Relaxed structures: CaGa4O7

In CaGa4O7, a fraction x of the Ga atoms was replaced by Al. Every composition used one cell of 24 atoms with 8 of these sites, and the atoms and the lattice relaxed.

CaAl4O7 (C2/c), relaxed in PBE:
{"group": "C2/c", "cell": {"a": 12.971, "b": 8.962, "c": 5.494, "beta": 106.23}, "sites": [["Al", "8f", 0.1204, 0.0605, 0.2437], ["Al", "8f", 0.1631, 0.4145, 0.3065], ["Ca", "4e", 0, 0.304, 0.75], ["O", "4e", 0, 0.0314, 0.75], ["O", "8f", 0.1157, 0.445, 0.5741], ["O", "8f", 0.118, 0.2463, 0.1497], ["O", "8f", 0.1929, 0.0556, 0.5795]]}
